Monoclinic HfSnTeS3 from first principles

This crystal was derived from HfSnS4 (P2/m; itself made from HfS2 by substitution) by replacing 25% of the S by Te in an ordered pattern.

Method
Structure relaxed by r2SCAN+D3(BJ) in the program VASP. Relaxed separately: PBE+D3(BJ) (VASP).

Computing times, on virtual CPUs of a shared server
Method | k-points | One run
r2SCAN+D3(BJ) (VASP) | 6×10×6 | not given
r2SCAN+D3(BJ) (GPAW) | 6×10×6 | 5.2 min on 8 CPUs
PBE+D3(BJ) (VASP) | 6×10×6 | not given
LAK (VASP) | 6×10×6 | not given
One run is the wall time to compute the 6-atom cell from scratch, at fixed geometry with those k-points, plus any analysis of its bands, orbitals and charges, which differs between methods.

The density of states is a broadened average over interpolated bands, and can be 20% or more from the value at the Fermi level itself. The formation energy's elemental references include the S8 molecule.

Structure
The crystal is monoclinic (Pm). Its primitive cell in POSCAR format:
HfSnTeS3
1.0
6.3366 0 -0.0339
0 3.6498 0
-0.0357 0 6.6865
Te S Sn Hf
1 3 1 1
Direct
0.7144 0 0.3175
0.2262 0.5 0.1694
0.7899 0.5 0.8424
0.2402 0 0.6698
0.0032 0.5 0.5133
0.0262 0 0.9876

Properties
Method | Formation energy (eV/atom) | Volume per atom (Å³) | Density of states within 0.4 eV of E_F (states/eV per atom)
r2SCAN+D3(BJ) | −1.012 | 25.77 | 0.17
PBE+D3(BJ) | −0.901 | 25.00 | 0.21

It has no band gap in r2SCAN+D3(BJ).

Stability
Its r2SCAN+D3(BJ) energy of mixing from HfSnS4 and HfSnTe4 in the P2/m structure is +6 meV/atom.